Relaxed structures: Si2N2O

Superlattices of Si2N2O and Ge2N2O were built with (001) interfaces. Each has n planes of Si and then n of Ge, and n was varied. Each stands free: its atoms and lattice relaxed, so the two kinds of layer share one in-plane lattice. The two pure crystals are given unstrained, in the same structure.

Si2N2O (Cmc21), relaxed in LDA (GPAW):
{"group": "Cmc2_1", "cell": {"a": 8.896, "b": 5.494, "c": 4.846}, "sites": [["N", "8b", 0.2174, 0.1243, 0.883], ["O", "4a", 0, 0.2144, 0.2841], ["Si", "8b", 0.1766, 0.1513, 0.2286]]}

SiGeN2O (Cm), 1 + 1 superlattice, relaxed in LDA (GPAW):
{"group": "Cm", "cell": {"a": 5.61, "b": 9.072, "c": 4.971, "beta": 90.5}, "sites": [["Ge", "4b", 0.1496, 0.1774, 0.2757], ["N", "4b", 0.1118, 0.2254, 0.6308], ["N", "4b", 0.3601, 0.3009, 0.1113], ["O", "2a", 0.2682, 0, 0.2184], ["O", "2a", 0.3036, 0.5, 0.6902], ["Si", "4b", 0.3426, 0.3269, 0.7706]]}

SiGeN2O (Cm), 2 + 2 superlattice, relaxed in LDA (GPAW):
{"group": "Cm", "cell": {"a": 5.594, "b": 9.053, "c": 9.938, "beta": 90.09}, "sites": [["Ge", "4b", 0.1574, 0.1734, 0.8701], ["Ge", "4b", 0.3401, 0.3229, 0.6079], ["N", "4b", 0.1251, 0.2207, 0.1889], ["N", "4b", 0.1303, 0.1968, 0.6887], ["N", "4b", 0.3646, 0.3036, 0.9476], ["N", "4b", 0.383, 0.2753, 0.4307], ["O", "2a", 0.198, 0, 0.3837], ["O", "2a", 0.2187, 0.5, 0.6366], ["O", "2a", 0.2751, 0, 0.9166], ["O", "2a", 0.3016, 0.5, 0.1587], ["Si", "4b", 0.1525, 0.1761, 0.3569], ["Si", "4b", 0.3502, 0.3273, 0.1187]]}

Ge2N2O (Cmc21), relaxed in LDA (GPAW):
{"group": "Cmc2_1", "cell": {"a": 9.296, "b": 5.751, "c": 5.102}, "sites": [["Ge", "8b", 0.1741, 0.1557, 0.224], ["N", "8b", 0.2051, 0.1297, 0.8725], ["O", "4a", 0, 0.2494, 0.3144]]}
